Relaxed structures: PdAu2

In PdAu2, every Pd atom was replaced by Cu, Ag or Pt. Each began in the structure of PdAu2, and the atoms and the lattice relaxed within its symmetry.

PdAu2 (C2/m), relaxed in vdW-DF3-opt1 (Quantum ESPRESSO):
{"group": "C2/m", "cell": {"a": 8.899, "b": 4.06, "c": 5.696, "beta": 107.07}, "sites": [["Au", "2a", 0, 0, 0], ["Au", "2c", 0, 0, 0.5], ["Au", "4i", 0.1668, 0.5, 0.3289], ["Pd", "4i", 0.1672, 0.5, 0.833]]}

PdAu2 (C2/m), relaxed in HSE06 (our DFT code):
{"group": "C2/m", "cell": {"a": 8.961, "b": 4.056, "c": 5.752, "beta": 107.28}, "sites": [["Au", "2a", 0, 0, 0], ["Au", "2c", 0, 0, 0.5], ["Au", "4i", 0.1669, 0.5, 0.3286], ["Pd", "4i", 0.1666, 0.5, 0.8322]]}

CuAu2 (C2/m), relaxed in r2SCAN (our DFT code):
{"group": "C2/m", "cell": {"a": 8.818, "b": 3.93, "c": 5.646, "beta": 106.14}, "sites": [["Au", "2a", 0, 0, 0], ["Au", "2c", 0, 0, 0.5], ["Au", "4i", 0.1721, 0.5, 0.3173], ["Cu", "4i", 0.1674, 0.5, 0.8368]]}

CuAu2 (C2/m), relaxed in PBEsol (our DFT code):
{"group": "C2/m", "cell": {"a": 8.758, "b": 3.903, "c": 5.592, "beta": 106.63}, "sites": [["Au", "2a", 0, 0, 0], ["Au", "2c", 0, 0, 0.5], ["Au", "4i", 0.171, 0.5, 0.3196], ["Cu", "4i", 0.168, 0.5, 0.8368]]}

AgAu2 (C2/m), relaxed in r2SCAN (our DFT code):
{"group": "C2/m", "cell": {"a": 9.264, "b": 4.089, "c": 5.841, "beta": 109.13}, "sites": [["Ag", "4i", 0.1665, 0.5, 0.8337], ["Au", "2a", 0, 0, 0], ["Au", "2c", 0, 0, 0.5], ["Au", "4i", 0.1672, 0.5, 0.3322]]}

AgAu2 (C2/m), relaxed in PBEsol (our DFT code):
{"group": "C2/m", "cell": {"a": 9.16, "b": 4.041, "c": 5.776, "beta": 108.97}, "sites": [["Ag", "4i", 0.1668, 0.5, 0.834], ["Au", "2a", 0, 0, 0], ["Au", "2c", 0, 0, 0.5], ["Au", "4i", 0.1669, 0.5, 0.3325]]}

PtAu2 (C2/m), relaxed in r2SCAN (our DFT code):
{"group": "C2/m", "cell": {"a": 9.072, "b": 4.034, "c": 5.78, "beta": 108.66}, "sites": [["Au", "2a", 0, 0, 0], ["Au", "2c", 0, 0, 0.5], ["Au", "4i", 0.1662, 0.5, 0.3316], ["Pt", "4i", 0.1692, 0.5, 0.8372]]}

PtAu2 (C2/m), relaxed in PBEsol (our DFT code):
{"group": "C2/m", "cell": {"a": 8.999, "b": 4.002, "c": 5.725, "beta": 108.57}, "sites": [["Au", "2a", 0, 0, 0], ["Au", "2c", 0, 0, 0.5], ["Au", "4i", 0.1662, 0.5, 0.3319], ["Pt", "4i", 0.169, 0.5, 0.837]]}

PtAu2 (C2/m), relaxed in vdW-DF3-opt1 (Quantum ESPRESSO):
{"group": "C2/m", "cell": {"a": 9.033, "b": 4.027, "c": 5.748, "beta": 108.46}, "sites": [["Au", "2a", 0, 0, 0], ["Au", "2c", 0, 0, 0.5], ["Au", "4i", 0.1662, 0.5, 0.3318], ["Pt", "4i", 0.169, 0.5, 0.8369]]}

PtAu2 (C2/m), relaxed in HSE06 (our DFT code):
{"group": "C2/m", "cell": {"a": 9.05, "b": 4.021, "c": 5.788, "beta": 108.19}, "sites": [["Au", "2a", 0, 0, 0], ["Au", "2c", 0, 0, 0.5], ["Au", "4i", 0.1665, 0.5, 0.3311], ["Pt", "4i", 0.1687, 0.5, 0.8368]]}

CuAu2 (C2/m), held on the lattice of PdAu2, relaxed in r2SCAN (our DFT code):
{"group": "C2/m", "cell": {"a": 8.908, "b": 4.078, "c": 5.727, "beta": 106.75}, "sites": [["Au", "2a", 0, 0, 0], ["Au", "2c", 0, 0, 0.5], ["Au", "4i", 0.1709, 0.5, 0.3155], ["Cu", "4i", 0.1674, 0.5, 0.8353]]}

CuAu2 (C2/m), held on the lattice of PdAu2, relaxed in PBEsol (our DFT code):
{"group": "C2/m", "cell": {"a": 8.881, "b": 4.029, "c": 5.667, "beta": 107.5}, "sites": [["Au", "2a", 0, 0, 0], ["Au", "2c", 0, 0, 0.5], ["Au", "4i", 0.1698, 0.5, 0.3192], ["Cu", "4i", 0.1683, 0.5, 0.836]]}
